Relaxed structures: Ga3Se4

One point defect at a time was put into Ga3Se4: Se vacancy; C interstitial. The perfect cell has 28 atoms. Its lattice was held, and the atoms relaxed.

Ga3Se4 (P-43m), relaxed in PBEsol (GPAW):
{"group": "P-43m", "cell": {"a": 5.597}, "sites": [["Ga", "3c", 0, 0.5, 0.5], ["Se", "4e", 0.2321, 0.2321, 0.7679]]}

A neutral Se vacancy in Ga3Se4 (P-43m), 28-atom cell, relaxed in PBEsol (GPAW):
{"group": "R3m", "cell": {"a": 15.832, "c": 9.695}, "sites": [["Ga", "9b", 0.0805, 0.1611, 0.6755], ["Ga", "9b", 0.1223, 0.0611, 0.3189], ["Ga", "18c", 0.0778, 0.4111, 0.6663], ["Se", "9b", 0.0048, 0.5024, 0.2372], ["Se", "9b", 0.0791, 0.1583, 0.9312], ["Se", "9b", 0.1759, 0.0879, 0.5962], ["Se", "18c", 0.0112, 0.2568, 0.2489]]}

A neutral C interstitial in Ga3Se4 (P-43m), 28-atom cell, relaxed in PBEsol (GPAW):
29
Lattice="5.5973 5.5973 5.5973 -5.5973 5.5973 -5.5973 -5.5973 -5.5973 5.5973" pbc="T T T"
Se -4.006 4.21 -1.592
Se -7.011 1.363 -1.214
Se -1.32 6.865 -1.208
Ga -2.824 2.762 0.043
Se -5.979 4.379 0.38
Se -1.342 -1.259 1.337
Se 1.207 1.267 1.319
Se -1.337 4.339 1.341
Se -4.383 1.364 1.414
Ga -8.268 0.108 2.67
Ga -2.87 0.021 2.845
Ga -0.029 2.827 2.811
Ga -5.908 2.911 2.767
Ga -0.043 8.359 2.825
Ga -5.603 -2.758 2.867
Ga -2.845 5.617 2.87
Se -1.342 1.368 4.287
Se -4.405 4.294 4.264
Se 1.29 4.303 4.307
Se -4.263 -1.303 4.405
Ga -2.866 2.84 5.603
Ga 2.785 2.827 5.627
Ga -2.765 -2.685 5.907
Se -1.222 4.322 6.82
Se -4.259 1.258 6.926
Se 1.31 1.367 6.939
C -1.744 -1.714 7.341
Ga -2.696 -0.236 8.293
Se -1.328 1.258 9.857
